Crystal record: Ni9Si2Sb (P4/mmm)

The starting structure is a calculated one from the Alexandria database (agm005846273).

Method
We optimised the atoms and lattice with plane-wave r2SCAN in our DFT code, keeping the symmetry. For comparison we relaxed it with PBEsol (VASP), the machine-learned potential PET-OMat-S and the hybrid HISS (our DFT code).

Computing times, on virtual CPUs of a shared AMD EPYC server
Method | k-points | One run
r2SCAN (our DFT code) | 8×8×3 | 52 s on 1 CPU
r2SCAN (VASP) | 8×8×3 | not given
PBEsol (VASP) | 8×8×3 | not given
mBEEF (VASP) | 8×8×3 | not given
r2SCAN+rVV10 (our DFT code) | 8×8×3 | 34 s on 1 CPU
HISS (our DFT code) | 8×8×3 | 42 s on 6 CPUs
HSE06 (our DFT code) | 8×8×3 | 52 s on 6 CPUs
PET-OMat-S | n/a | under 1 s on 1 CPU
PBEsol+DMFT (w2dynamics) | 10×10×4 | not given
One run is the wall time to compute the 12-atom cell from scratch, at fixed geometry with those k-points, plus any analysis of its bands, orbitals and charges, which differs between methods. DMFT's k-points and times are for primitive cells, which can have fewer atoms, and one run covers its bands and all the iterations of its loop.

The properties listed below are for a state with no moment on Ni. HISS tends to make a metal's bands too wide and its moments too large, so a GGA is often nearer to measurement. HISS is a doubly range-separated hybrid on PBE, with exact exchange only at middle range. The density of states is a broadened average over interpolated bands, and can be 20% or more from the value at the Fermi level itself.

Structure
data_Ni9Si2Sb
_symmetry_space_group_name_H-M 'P4/mmm'
_symmetry_Int_Tables_number 123
_cell_length_a 3.556
_cell_length_b 3.556
_cell_length_c 10.554
_cell_angle_alpha 90
_cell_angle_beta 90
_cell_angle_gamma 90
loop_
_atom_site_label
_atom_site_fract_x
_atom_site_fract_y
_atom_site_fract_z
Si1 0.5 0.5 0.3414
Ni1 0 0 0
Ni2 0 0.5 0.5
Ni3 0 0 0.3399
Ni4 0 0.5 0.182
Sb1 0.5 0.5 0

Properties
Property | Method and value
Formation energy (eV/atom) | r2SCAN gives −0.306, PBEsol gives −0.406, PET-OMat-S gives −0.332
Bulk modulus (GPa) | PET-OMat-S gives 196, HISS gives 231
Density of states within 0.4 eV of E_F (states/eV per atom) | r2SCAN gives 0.59, PBEsol gives 0.58, HISS gives 0.26
Shear modulus (GPa) | PET-OMat-S gives 88, HISS gives 105

Stability
At 0 K, rVV10 in our DFT code finds no imaginary vibration at the zone centre.